Relaxed structures: Co2AgCu2

The amount of Li in Co2AgCu2 was varied, by putting it in place of one Ag atom (site 2 of 2) in cells of 30 and 20 atoms. In each cell the atoms and the lattice relaxed.

Li substituting for Ag (site 2 of 2) in Co2AgCu2 (P3m1), 16.7% Li, spin-polarized, relaxed in PBEsol:
{"group": "P31m", "cell": {"a": 4.437, "c": 21.012}, "sites": [["Ag", "2b", "1/3", "2/3", 0.2632], ["Ag", "3c", 0, 0.6664, 0.1436], ["Co", "1a", 0, 0, 0.4654], ["Co", "1a", 0, 0, 0.6473], ["Co", "1a", 0, 0, 0.8405], ["Co", "2b", "1/3", "2/3", 0.4662], ["Co", "2b", "1/3", "2/3", 0.6472], ["Co", "2b", "1/3", "2/3", 0.8405], ["Co", "3c", 0, 0.6672, 0.5566], ["Cu", "1a", 0, 0, 0.034], ["Cu", "2b", "1/3", "2/3", 0.0332], ["Cu", "3c", 0, 0.6667, 0.7441], ["Cu", "3c", 0, 0.6669, 0.3696], ["Cu", "3c", 0, 0.6674, 0.9365], ["Li", "1a", 0, 0, 0.2608]]}

Li substituting for Ag (site 2 of 2) in Co2AgCu2 (P3m1), 25% Li, spin-polarized, relaxed in PBEsol:
20
Lattice="2.5655 0 0 -1.2828 2.2218 0 0 0 41.8451" pbc="T T T"
Cu 1.283 0.741 0.814
Ag 0 0 3.15
Li 1.283 0.741 5.478
Cu 0 0 7.6
Co 1.283 0.741 9.632
Co 0 0 11.535
Co 1.283 0.741 13.439
Cu 0 0 15.473
Co 1.283 0.741 17.496
Cu 0 0 19.514
Cu 1.283 0.741 21.548
Ag 0 0 23.853
Ag 1.283 0.741 26.426
Cu 0 0 28.724
Co 1.283 0.741 30.745
Co 0 0 32.648
Co 1.283 0.741 34.552
Cu 0 0 36.587
Co 1.283 0.741 38.609
Cu 0 0 40.627
